Relaxed structures: YPdTl

In YPdTl, one Tl atom in 9 was replaced by In, Sn or Au. All runs used one cell of 27 atoms, in which the atoms and the lattice relaxed.

YPdTl (P31m), relaxed in r2SCAN:
{"group": "P31m", "cell": {"a": 7.819, "c": 3.762}, "sites": [["Pd", "1a", 0, 0, 0.9998], ["Pd", "2b", "1/3", "2/3", 0.5002], ["Tl", "3c", 0, 0.2679, 0.4998], ["Y", "3c", 0, 0.5977, 0.0001]]}

YPdTl (P31m), relaxed in PBEsol:
{"group": "P31m", "cell": {"a": 7.737, "c": 3.735}, "sites": [["Pd", "1a", 0, 0, 0.0001], ["Pd", "2b", "1/3", "2/3", 0.4998], ["Tl", "3c", 0, 0.7326, 0.5002], ["Y", "3c", 0, 0.403, 0.9999]]}

YPdTl (P31m), relaxed in r2SCAN+D3(BJ)-ATM:
{"group": "P31m", "cell": {"a": 7.796, "c": 3.742}, "sites": [["Pd", "1a", 0, 0, 0.9998], ["Pd", "2b", "1/3", "2/3", 0.5003], ["Tl", "3c", 0, 0.2683, 0.4998], ["Y", "3c", 0, 0.5981, 0]]}

YPdTl (P31m), relaxed in HSE06:
{"group": "P31m", "cell": {"a": 7.837, "c": 3.748}, "sites": [["Pd", "1a", 0, 0, 0.9999], ["Pd", "2b", "1/3", "2/3", 0.5002], ["Tl", "3c", 0, 0.2679, 0.4999], ["Y", "3c", 0, 0.5979, 0.0001]]}

YPdTl (P31m), relaxed in HSE03:
{"group": "P31m", "cell": {"a": 7.835, "c": 3.763}, "sites": [["Pd", "1a", 0, 0, 0.9999], ["Pd", "2b", "1/3", "2/3", 0.5002], ["Tl", "3c", 0, 0.2673, 0.4999], ["Y", "3c", 0, 0.5973, 0.0001]]}

In substituting for Tl in YPdTl (P31m), 1 in 9, relaxed in r2SCAN:
27
Lattice="-7.8135 -0.0111 -3.7675 3.9163 6.7612 -3.7675 3.8971 -6.7499 -3.7672" pbc="T T T"
Tl -1.054 -1.802 -9.422
Tl 2.088 0.012 -9.422
In -1.024 1.774 -9.419
Y -2.341 -4.034 -7.539
Y 1.563 -2.707 -7.537
Y -3.154 -0.005 -7.533
Pd -0.014 0.024 -7.548
Y 4.664 0.011 -7.539
Y 1.581 2.729 -7.533
Y -2.326 4.029 -7.536
Tl 2.851 -4.939 -5.654
Pd -0.007 -4.498 -5.66
Pd 3.899 -2.243 -5.66
Tl -1.057 -1.8 -5.657
Tl 2.088 0.015 -5.657
Pd -3.928 -2.313 -5.646
Tl -5.72 -0.016 -5.643
Tl -1.045 1.81 -5.649
Pd -3.907 2.245 -5.645
Pd 3.968 2.245 -5.646
Pd 0.009 4.506 -5.645
Tl 2.874 4.946 -5.643
Pd 3.883 -6.725 -3.759
Y 1.569 -2.718 -3.764
Y -3.144 -0.009 -3.765
Pd 0.002 -0.003 -3.764
Y 1.58 2.719 -3.765

In substituting for Tl in YPdTl (P31m), 1 in 9, relaxed in PBEsol:
27
Lattice="-7.7296 -0.0087 -3.7403 3.8723 6.6897 -3.7403 3.8572 -6.6809 -3.7401" pbc="T T T"
Tl -1.04 -1.78 -9.354
Tl 2.062 0.01 -9.354
In -1.015 1.757 -9.35
Y -2.314 -3.987 -7.485
Y 1.55 -2.685 -7.483
Y -3.126 -0.005 -7.478
Pd -0.013 0.023 -7.493
Y 4.61 0.01 -7.485
Y 1.567 2.705 -7.478
Y -2.3 3.983 -7.479
Tl 2.825 -4.892 -5.615
Pd -0.006 -4.452 -5.62
Pd -3.884 -2.284 -5.605
Pd 3.858 -2.221 -5.62
Tl -1.042 -1.779 -5.617
Tl -5.664 -0.014 -5.602
Tl 2.061 0.013 -5.617
Tl -1.032 1.787 -5.608
Pd -3.866 2.223 -5.604
Pd 3.92 2.222 -5.605
Pd 0.008 4.459 -5.604
Tl 2.845 4.898 -5.602
Pd 3.844 -6.657 -3.731
Y 1.556 -2.696 -3.738
Y -3.116 -0.009 -3.738
Pd 0.002 -0.004 -3.738
Y 1.566 2.694 -3.738

In substituting for Tl in YPdTl (P31m), 1 in 9, relaxed in r2SCAN+D3(BJ)-ATM:
27
Lattice="-7.7903 -0.0112 -3.7477 3.9048 6.741 -3.7477 3.8853 -6.7295 -3.7475" pbc="T T T"
Tl -1.053 -1.799 -9.373
Tl 2.084 0.012 -9.373
In -1.023 1.772 -9.369
Y -2.336 -4.024 -7.499
Y 1.557 -2.697 -7.497
Y -3.143 -0.006 -7.493
Pd -0.013 0.023 -7.509
Y 4.652 0.011 -7.499
Y 1.577 2.719 -7.493
Y -2.321 4.019 -7.496
Tl 2.842 -4.922 -5.624
Pd -0.006 -4.485 -5.63
Pd -3.916 -2.305 -5.616
Pd 3.887 -2.237 -5.63
Tl -1.055 -1.797 -5.628
Tl -5.702 -0.016 -5.613
Tl 2.084 0.015 -5.628
Tl -1.043 1.806 -5.621
Pd -3.895 2.238 -5.616
Pd 3.954 2.239 -5.616
Pd 0.009 4.492 -5.616
Tl 2.864 4.93 -5.613
Pd 3.871 -6.705 -3.738
Y 1.563 -2.707 -3.745
Y -3.132 -0.009 -3.745
Pd 0.002 -0.003 -3.745
Y 1.574 2.708 -3.745

In substituting for Tl in YPdTl (P31m), 1 in 9, relaxed in HSE06:
27
Lattice="-7.8333 -0.0099 -3.751 3.9253 6.7789 -3.751 3.9079 -6.7686 -3.7506" pbc="T T T"
Tl -1.057 -1.808 -9.381
Tl 2.095 0.011 -9.381
In -1.029 1.782 -9.378
Y -2.346 -4.045 -7.505
Y 1.569 -2.717 -7.504
Y -3.163 -0.005 -7.5
Pd -0.012 0.021 -7.517
Y 4.676 0.009 -7.505
Y 1.585 2.737 -7.5
Y -2.334 4.042 -7.503
Tl 2.86 -4.954 -5.624
Pd -0.005 -4.511 -5.633
Pd -3.936 -2.313 -5.622
Pd 3.909 -2.251 -5.633
Tl -1.057 -1.805 -5.633
Tl -5.736 -0.013 -5.618
Tl 2.092 0.013 -5.633
Tl -1.047 1.814 -5.629
Pd -3.917 2.252 -5.622
Pd 3.971 2.252 -5.622
Pd 0.009 4.518 -5.622
Tl 2.88 4.961 -5.618
Pd 3.896 -6.747 -3.74
Y 1.572 -2.723 -3.747
Y -3.15 -0.007 -3.749
Pd 0.001 -0.001 -3.748
Y 1.581 2.725 -3.749

Sn substituting for Tl in YPdTl (P31m), 1 in 9, relaxed in r2SCAN:
27
Lattice="-7.8119 0.0012 -3.7576 3.9049 6.7659 -3.7576 3.907 -6.7672 -3.7578" pbc="T T T"
Pd -0.033 0.057 -11.23
Tl -1.054 -1.826 -9.386
Tl 2.108 0 -9.386
Sn -1.037 1.795 -9.384
Y -2.35 -4.047 -7.521
Y 1.562 -2.705 -7.516
Y -3.168 -0.002 -7.511
Y 4.679 0.011 -7.521
Pd -0.034 0.059 -7.547
Y 1.586 2.742 -7.511
Y -2.335 4.045 -7.497
Tl 2.86 -4.953 -5.682
Pd 0 -4.507 -5.654
Pd 3.903 -2.254 -5.654
Tl -1.056 -1.808 -5.667
Tl 2.093 0.011 -5.667
Pd -3.928 -2.315 -5.636
Tl -5.732 -0.017 -5.614
Tl -1.05 1.819 -5.604
Pd -3.908 2.243 -5.619
Pd 3.969 2.245 -5.636
Pd 0.011 4.506 -5.619
Tl 2.881 4.955 -5.614
Y 1.574 -2.726 -3.773
Y -3.148 -0.023 -3.758
Pd 0.013 -0.023 -3.77
Y 1.594 2.715 -3.758

Sn substituting for Tl in YPdTl (P31m), 1 in 9, relaxed in PBEsol:
27
Lattice="-7.733 -0.0004 -3.7286 3.8668 6.6968 -3.7286 3.8662 -6.6965 -3.7288" pbc="T T T"
Pd -0.03 0.051 -11.146
Tl -1.042 -1.802 -9.314
Tl 2.081 0.002 -9.314
Sn -1.025 1.775 -9.312
Y -2.324 -3.999 -7.462
Y 1.549 -2.683 -7.458
Y -3.141 -0.002 -7.454
Y 4.625 0.013 -7.462
Pd -0.031 0.054 -7.487
Y 1.572 2.72 -7.454
Y -2.307 3.996 -7.439
Tl 2.833 -4.906 -5.635
Pd 0 -4.459 -5.611
Pd -3.889 -2.291 -5.592
Pd 3.862 -2.229 -5.611
Tl -1.045 -1.785 -5.623
Tl -5.677 -0.018 -5.571
Tl 2.068 0.012 -5.623
Tl -1.037 1.796 -5.563
Pd -3.869 2.221 -5.575
Pd 3.929 2.222 -5.592
Pd 0.011 4.461 -5.575
Tl 2.854 4.907 -5.571
Y 1.562 -2.705 -3.743
Y -3.123 -0.023 -3.729
Pd 0.013 -0.023 -3.74
Y 1.581 2.693 -3.729

Sn substituting for Tl in YPdTl (P31m), 1 in 9, relaxed in r2SCAN+D3(BJ)-ATM:
27
Lattice="-7.7866 0.0012 -3.7393 3.8923 6.744 -3.7393 3.8945 -6.7455 -3.7397" pbc="T T T"
Pd -0.032 0.055 -11.175
Tl -1.051 -1.821 -9.341
Tl 2.103 0 -9.341
Sn -1.034 1.792 -9.337
Y -2.342 -4.034 -7.484
Y 1.557 -2.696 -7.48
Y -3.157 -0.003 -7.474
Y 4.665 0.011 -7.484
Pd -0.033 0.057 -7.51
Y 1.581 2.733 -7.474
Y -2.329 4.034 -7.46
Tl 2.85 -4.937 -5.653
Pd 0.001 -4.493 -5.626
Pd -3.916 -2.306 -5.608
Pd 3.891 -2.247 -5.626
Tl -1.053 -1.804 -5.64
Tl -5.713 -0.017 -5.586
Tl 2.088 0.01 -5.64
Tl -1.048 1.815 -5.579
Pd -3.896 2.236 -5.591
Pd 3.955 2.238 -5.608
Pd 0.012 4.492 -5.591
Tl 2.871 4.939 -5.586
Y 1.568 -2.716 -3.755
Pd 0.013 -0.022 -3.753
Y -3.136 -0.024 -3.741
Y 1.588 2.704 -3.741

Sn substituting for Tl in YPdTl (P31m), 1 in 9, relaxed in HSE06:
27
Lattice="-7.8278 0.0017 -3.7407 3.9124 6.7799 -3.7407 3.9155 -6.7818 -3.7409" pbc="T T T"
Pd -0.033 0.057 -11.171
Tl -1.058 -1.832 -9.341
Tl 2.116 0 -9.341
Sn -1.04 1.801 -9.339
Y -2.356 -4.059 -7.485
Y 1.568 -2.715 -7.483
Y -3.174 -0.003 -7.477
Y 4.693 0.011 -7.485
Pd -0.033 0.057 -7.517
Y 1.589 2.748 -7.477
Y -2.343 4.058 -7.465
Tl 2.867 -4.966 -5.648
Pd 0.002 -4.518 -5.627
Pd -3.938 -2.316 -5.611
Pd 3.911 -2.261 -5.627
Tl -1.057 -1.814 -5.645
Tl -5.746 -0.016 -5.588
Tl 2.099 0.009 -5.645
Tl -1.053 1.823 -5.589
Pd -3.918 2.248 -5.593
Pd 3.975 2.252 -5.611
Pd 0.012 4.517 -5.593
Tl 2.886 4.968 -5.588
Y 1.575 -2.728 -3.755
Pd 0.011 -0.019 -3.757
Y -3.151 -0.023 -3.742
Y 1.596 2.717 -3.742

Au substituting for Tl in YPdTl (P31m), 1 in 9, relaxed in r2SCAN:
27
Lattice="-7.7699 0.0333 -3.7612 3.8561 6.7455 -3.7612 3.9132 -6.7778 -3.76" pbc="T T T"
Pd -0.01 0.017 -11.253
Tl -1.015 -1.816 -9.384
Tl 2.08 -0.029 -9.384
Au -1.097 1.9 -9.386
Y -3.061 0.069 -7.555
Y 1.47 2.686 -7.555
Y -2.388 -4.071 -7.486
Y 1.574 -2.726 -7.521
Pd -0.009 0.016 -7.523
Y 4.719 0.033 -7.486
Y -2.313 4.006 -7.544
Tl 2.87 -4.971 -5.675
Pd -3.868 -2.186 -5.663
Tl -5.71 0.014 -5.655
Pd 3.827 2.257 -5.663
Tl 2.843 4.952 -5.655
Pd 0.014 -4.52 -5.637
Pd 3.908 -2.272 -5.637
Tl -1.018 -1.831 -5.647
Tl 2.094 -0.034 -5.647
Tl -1.051 1.82 -5.621
Pd -3.906 2.259 -5.622
Pd -0.004 4.512 -5.622
Y -3.134 0.001 -3.763
Pd 0.003 -0.005 -3.789
Y 1.566 2.715 -3.763
Y 1.606 -2.782 -3.745

Au substituting for Tl in YPdTl (P31m), 1 in 9, relaxed in PBEsol:
27
Lattice="-7.6962 0.0323 -3.7243 3.8201 6.6813 -3.7243 3.876 -6.7134 -3.7241" pbc="T T T"
Pd -0.009 0.016 -11.141
Tl -1.005 -1.8 -9.292
Tl 2.062 -0.03 -9.292
Au -1.079 1.868 -9.298
Pd -0.012 0.021 -7.454
Y -3.037 0.071 -7.483
Y 1.457 2.666 -7.483
Y -2.288 3.963 -7.472
Y -2.368 -4.031 -7.41
Y 1.559 -2.701 -7.445
Y 4.675 0.035 -7.41
Tl 2.844 -4.926 -5.619
Pd 0.014 -4.477 -5.586
Pd 3.87 -2.251 -5.586
Pd -3.836 -2.172 -5.61
Tl -1.008 -1.808 -5.595
Tl -5.656 0.014 -5.597
Tl 2.07 -0.031 -5.595
Tl -1.04 1.801 -5.566
Pd -3.868 2.238 -5.561
Pd 3.798 2.236 -5.61
Pd -0.004 4.469 -5.561
Tl 2.816 4.906 -5.597
Pd 0.002 -0.004 -3.75
Y 1.592 -2.758 -3.709
Y -3.107 -0.004 -3.727
Y 1.557 2.689 -3.727

Au substituting for Tl in YPdTl (P31m), 1 in 9, relaxed in r2SCAN+D3(BJ)-ATM:
27
Lattice="-7.7496 0.0334 -3.7382 3.8459 6.728 -3.7382 3.9032 -6.7605 -3.7371" pbc="T T T"
Pd -0.01 0.017 -11.183
Tl -1.014 -1.814 -9.326
Tl 2.078 -0.029 -9.326
Au -1.094 1.895 -9.329
Y 1.568 -2.716 -7.474
Pd -0.011 0.018 -7.477
Y -3.053 0.069 -7.508
Y 1.467 2.678 -7.508
Y -2.309 3.999 -7.496
Y -2.381 -4.063 -7.441
Y 4.709 0.03 -7.441
Tl 2.861 -4.956 -5.64
Pd 0.014 -4.509 -5.602
Pd 3.898 -2.267 -5.602
Pd -3.859 -2.18 -5.63
Tl -1.017 -1.828 -5.614
Tl -5.693 0.013 -5.62
Tl 2.092 -0.034 -5.614
Tl -1.05 1.819 -5.586
Pd -3.897 2.253 -5.587
Pd 3.818 2.252 -5.63
Pd -0.003 4.501 -5.587
Tl 2.835 4.937 -5.62
Pd 0.003 -0.004 -3.767
Y 1.6 -2.771 -3.724
Y -3.124 -0.001 -3.74
Y 1.562 2.705 -3.74

Au substituting for Tl in YPdTl (P31m), 1 in 9, relaxed in HSE06:
27
Lattice="-7.7798 0.0416 -3.7553 3.8539 6.7583 -3.7553 3.9246 -6.7976 -3.7525" pbc="T T T"
Pd -0.01 0.017 -11.242
Tl -1.008 -1.808 -9.365
Tl 2.07 -0.031 -9.365
Au -1.095 1.896 -9.366
Y -2.378 -4.077 -7.478
Y 1.581 -2.738 -7.504
Pd -0.007 0.013 -7.491
Y 4.719 0.021 -7.478
Y -3.067 0.069 -7.536
Y 1.473 2.691 -7.536
Y -2.321 4.02 -7.529
Tl 2.88 -4.988 -5.668
Pd -3.876 -2.183 -5.653
Tl -5.723 0.02 -5.654
Pd 3.828 2.265 -5.653
Tl 2.844 4.966 -5.654
Pd 0.018 -4.533 -5.623
Pd 3.916 -2.282 -5.623
Tl -1.02 -1.838 -5.632
Tl 2.102 -0.035 -5.632
Tl -1.056 1.829 -5.608
Pd -3.916 2.272 -5.618
Pd -0.009 4.527 -5.618
Y -3.144 0.008 -3.758
Pd 0 0 -3.792
Y 1.565 2.726 -3.758
Y 1.612 -2.791 -3.742

Au substituting for Tl in YPdTl (P31m), 1 in 9, relaxed in HSE03:
27
Lattice="-7.7801 0.0395 -3.7667 3.8558 6.7576 -3.7667 3.9232 -6.7953 -3.7645" pbc="T T T"
Pd -0.01 0.016 -11.275
Tl -1.008 -1.809 -9.396
Tl 2.07 -0.032 -9.396
Au -1.095 1.896 -9.397
Y -3.068 0.071 -7.562
Y 1.472 2.692 -7.562
Y -2.318 4.015 -7.555
Y -2.382 -4.074 -7.499
Y 1.581 -2.739 -7.528
Pd -0.008 0.013 -7.521
Y 4.719 0.026 -7.499
Tl 2.88 -4.988 -5.684
Pd -3.874 -2.184 -5.671
Tl -1.017 -1.833 -5.65
Tl -5.724 0.019 -5.669
Tl 2.096 -0.036 -5.65
Pd 3.828 2.263 -5.671
Tl 2.846 4.967 -5.669
Pd 0.017 -4.532 -5.642
Pd 3.916 -2.28 -5.642
Tl -1.053 1.823 -5.626
Pd -3.914 2.269 -5.634
Pd -0.008 4.524 -5.634
Y 1.613 -2.794 -3.75
Y -3.145 0.007 -3.77
Pd 0 -0.001 -3.799
Y 1.567 2.727 -3.77
